Computed properties of Ru2MoSi6 (Immm)

This crystal was modelled from W2MoSi6 (Immm; itself made from WSi2 by substitution) by replacing W by Ru.

We optimised the atoms and lattice with plane-wave PBE in GPAW, keeping the symmetry. For comparison we relaxed it with the machine-learned potential PET-OMat-S.

Computing times, on virtual CPUs of a shared server
Method | k-points | One run
PBE (GPAW) | 11×11×11 | 3.4 min on 8 CPUs
PET-OMat-S | n/a | under 1 s on 1 CPU
One run is the wall time to compute the 9-atom cell from scratch, at fixed geometry with those k-points, plus any analysis of its bands, orbitals and charges, which differs between methods.

A machine-learned potential finds that this structure, once disturbed, distorts and gains at least 8 meV per atom. The density of states is a broadened average over interpolated bands, and can be 20% or more from the value at the Fermi level itself.

The crystal is orthorhombic (Immm). Its primitive cell in fractional coordinates:
a, b, c = 3.277, 6.392, 6.392 Å; α, β, γ = 80.67°, 75.15°, 104.85°
Si 0.6683 0.3334 0.9968
Si 0.3317 0.9968 0.3334
Si 0.6556 0.6556 0.3444
Si 0.3444 0.3444 0.6556
Si 0.6683 0.0032 0.6666
Si 0.3317 0.6666 0.0032
Mo 0 0 0
Ru 0 0.6901 0.6901
Ru 0 0.3099 0.3099

Formation energy (eV/atom): PBE gives −0.340, PET-OMat-S gives −0.324
Volume per atom (Å³): PBE gives 13.48, PET-OMat-S gives 13.46
Bulk modulus (GPa): PET-OMat-S gives 176
Density of states at E_F (states/eV per atom): PBE gives 0.26

It has no band gap in PBE, and the states at the Fermi level are mainly Ru d.

At 0 K, PET-OMat-S finds it unstable, with imaginary vibration in a supercell of 18 atoms (down to 135i cm⁻¹).